Relaxed structures: MgCN2

In MgCN2, one Mg atom in 8 was replaced by Mn, Cd or Bi. All runs used one cell of 32 atoms, in which the atoms and the lattice relaxed.

MgCN2 (R-3m), relaxed in GAM (VASP):
{"group": "R-3m", "cell": {"a": 3.319, "c": 14.17}, "sites": [["C", "3b", 0, 0, 0.5], ["Mg", "3a", 0, 0, 0], ["N", "6c", 0, 0, 0.4132]]}

Mn substituting for Mg in MgCN2 (R-3m), 1 in 8, spin-polarized, relaxed in r2SCAN (our DFT code):
{"group": "R-3m", "cell": {"a": 6.544, "c": 28.301}, "sites": [["C", "6c", 0, 0, 0.2499], ["C", "18h", 0.0024, 0.5012, 0.2498], ["Mg", "3b", 0, 0, 0.5], ["Mg", "9d", 0, 0.5, 0.5], ["Mg", "9e", 0, 0.5, 0], ["Mn", "3a", 0, 0, 0], ["N", "6c", 0, 0, 0.2067], ["N", "6c", 0, 0, 0.2932], ["N", "18h", 0.0002, 0.5001, 0.7935], ["N", "18h", 0.0049, 0.5024, 0.293]]}

Mn substituting for Mg in MgCN2 (R-3m), 1 in 8, spin-polarized, relaxed in PBEsol (our DFT code):
{"group": "R-3m", "cell": {"a": 6.525, "c": 28.327}, "sites": [["C", "6c", 0, 0, 0.25], ["C", "18h", 0.0013, 0.5007, 0.2499], ["Mg", "3b", 0, 0, 0.5], ["Mg", "9d", 0, 0.5, 0.5], ["Mg", "9e", 0, 0.5, 0], ["Mn", "3a", 0, 0, 0], ["N", "6c", 0, 0, 0.2066], ["N", "6c", 0, 0, 0.2934], ["N", "18h", 0.0001, 0.5001, 0.7935], ["N", "18h", 0.0018, 0.5009, 0.2933]]}

Mn substituting for Mg in MgCN2 (R-3m), 1 in 8, spin-polarized, relaxed in GAM (VASP):
{"group": "R-3m", "cell": {"a": 6.669, "c": 28.402}, "sites": [["C", "6c", 0, 0, 0.2498], ["C", "18h", 0.0037, 0.5018, 0.2497], ["Mg", "3b", 0, 0, 0.5], ["Mg", "9d", 0, 0.5, 0.5], ["Mg", "9e", 0, 0.5, 0], ["Mn", "3a", 0, 0, 0], ["N", "6c", 0, 0, 0.2065], ["N", "6c", 0, 0, 0.2931], ["N", "18h", 0.0001, 0.5001, 0.7937], ["N", "18h", 0.0078, 0.5039, 0.293]]}

Mn substituting for Mg in MgCN2 (R-3m), 1 in 8, spin-polarized, relaxed in r2SCAN+rVV10 (our DFT code):
{"group": "R-3m", "cell": {"a": 6.512, "c": 28.291}, "sites": [["C", "6c", 0, 0, 0.25], ["C", "18h", 0.0024, 0.5012, 0.2498], ["Mg", "3b", 0, 0, 0.5], ["Mg", "9d", 0, 0.5, 0.5], ["Mg", "9e", 0, 0.5, 0], ["Mn", "3a", 0, 0, 0], ["N", "6c", 0, 0, 0.2067], ["N", "6c", 0, 0, 0.2932], ["N", "18h", 0.0002, 0.5001, 0.7935], ["N", "18h", 0.0048, 0.5024, 0.293]]}

Cd substituting for Mg in MgCN2 (R-3m), 1 in 8, relaxed in r2SCAN (our DFT code):
{"group": "R-3m", "cell": {"a": 6.604, "c": 28.373}, "sites": [["C", "6c", 0, 0, 0.2497], ["C", "18h", 0.0077, 0.5039, 0.2492], ["Cd", "3a", 0, 0, 0], ["Mg", "3b", 0, 0, 0.5], ["Mg", "9d", 0, 0.5, 0.5], ["Mg", "9e", 0, 0.5, 0], ["N", "6c", 0, 0, 0.2065], ["N", "6c", 0, 0, 0.2928], ["N", "18h", 0.0002, 0.5001, 0.7939], ["N", "18h", 0.0183, 0.5092, 0.2922]]}

Cd substituting for Mg in MgCN2 (R-3m), 1 in 8, relaxed in PBEsol (our DFT code):
{"group": "R-3m", "cell": {"a": 6.592, "c": 28.405}, "sites": [["C", "6c", 0, 0, 0.2497], ["C", "18h", 0.0074, 0.5037, 0.2492], ["Cd", "3a", 0, 0, 0], ["Mg", "3b", 0, 0, 0.5], ["Mg", "9d", 0, 0.5, 0.5], ["Mg", "9e", 0, 0.5, 0], ["N", "6c", 0, 0, 0.2063], ["N", "6c", 0, 0, 0.293], ["N", "18h", 0.0001, 0.5001, 0.7941], ["N", "18h", 0.0174, 0.5087, 0.2924]]}

Cd substituting for Mg in MgCN2 (R-3m), 1 in 8, relaxed in GAM (VASP):
{"group": "R-3m", "cell": {"a": 6.731, "c": 28.476}, "sites": [["C", "6c", 0, 0, 0.2495], ["C", "18h", 0.009, 0.5045, 0.2491], ["Cd", "3a", 0, 0, 0], ["Mg", "3b", 0, 0, 0.5], ["Mg", "9d", 0, 0.5, 0.5], ["Mg", "9e", 0, 0.5, 0], ["N", "6c", 0, 0, 0.2062], ["N", "6c", 0, 0, 0.2927], ["N", "18h", 0.0001, 0.5, 0.2059], ["N", "18h", 0.0207, 0.5104, 0.2922]]}

Cd substituting for Mg in MgCN2 (R-3m), 1 in 8, relaxed in r2SCAN+rVV10 (our DFT code):
{"group": "R-3m", "cell": {"a": 6.571, "c": 28.365}, "sites": [["C", "6c", 0, 0, 0.2497], ["C", "18h", 0.0077, 0.5038, 0.2491], ["Cd", "3a", 0, 0, 0], ["Mg", "3b", 0, 0, 0.5], ["Mg", "9d", 0, 0.5, 0.5], ["Mg", "9e", 0, 0.5, 0], ["N", "6c", 0, 0, 0.2066], ["N", "6c", 0, 0, 0.2929], ["N", "18h", 0.0003, 0.5002, 0.794], ["N", "18h", 0.0184, 0.5092, 0.2922]]}

Bi substituting for Mg in MgCN2 (R-3m), 1 in 8, relaxed in r2SCAN (our DFT code):
{"group": "R-3m", "cell": {"a": 6.782, "c": 28.205}, "sites": [["Bi", "3a", 0, 0, 0], ["C", "6c", 0, 0, 0.2484], ["C", "18h", 0.0254, 0.5127, 0.2492], ["Mg", "3b", 0, 0, 0.5], ["Mg", "9d", 0, 0.5, 0.5], ["Mg", "9e", 0, 0.5, 0], ["N", "6c", 0, 0, 0.2048], ["N", "6c", 0, 0, 0.2917], ["N", "18h", 0.0023, 0.5011, 0.2061], ["N", "18h", 0.0405, 0.5202, 0.2926]]}

Bi substituting for Mg in MgCN2 (R-3m), 1 in 8, relaxed in PBEsol (our DFT code):
{"group": "R-3m", "cell": {"a": 6.754, "c": 28.281}, "sites": [["Bi", "3a", 0, 0, 0], ["C", "6c", 0, 0, 0.2487], ["C", "18h", 0.0256, 0.5128, 0.249], ["Mg", "3b", 0, 0, 0.5], ["Mg", "9d", 0, 0.5, 0.5], ["Mg", "9e", 0, 0.5, 0], ["N", "6c", 0, 0, 0.205], ["N", "6c", 0, 0, 0.2921], ["N", "18h", 0.0019, 0.5009, 0.2058], ["N", "18h", 0.0383, 0.5192, 0.2926]]}

Bi substituting for Mg in MgCN2 (R-3m), 1 in 8, relaxed in GAM (VASP):
{"group": "R-3m", "cell": {"a": 6.91, "c": 28.307}, "sites": [["Bi", "3a", 0, 0, 0], ["C", "6c", 0, 0, 0.2479], ["C", "18h", 0.0256, 0.5128, 0.2493], ["Mg", "3b", 0, 0, 0.5], ["Mg", "9d", 0, 0.5, 0.5], ["Mg", "9e", 0, 0.5, 0], ["N", "6c", 0, 0, 0.2042], ["N", "6c", 0, 0, 0.2913], ["N", "18h", 0.0036, 0.5018, 0.2061], ["N", "18h", 0.0412, 0.5206, 0.2928]]}

Bi substituting for Mg in MgCN2 (R-3m), 1 in 8, relaxed in r2SCAN+rVV10 (our DFT code):
{"group": "R-3m", "cell": {"a": 6.748, "c": 28.195}, "sites": [["Bi", "3a", 0, 0, 0], ["C", "6c", 0, 0, 0.2485], ["C", "18h", 0.0253, 0.5126, 0.2491], ["Mg", "3b", 0, 0, 0.5], ["Mg", "9d", 0, 0.5, 0.5], ["Mg", "9e", 0, 0.5, 0], ["N", "6c", 0, 0, 0.2049], ["N", "6c", 0, 0, 0.2919], ["N", "18h", 0.0019, 0.5009, 0.206], ["N", "18h", 0.0406, 0.5203, 0.2926]]}
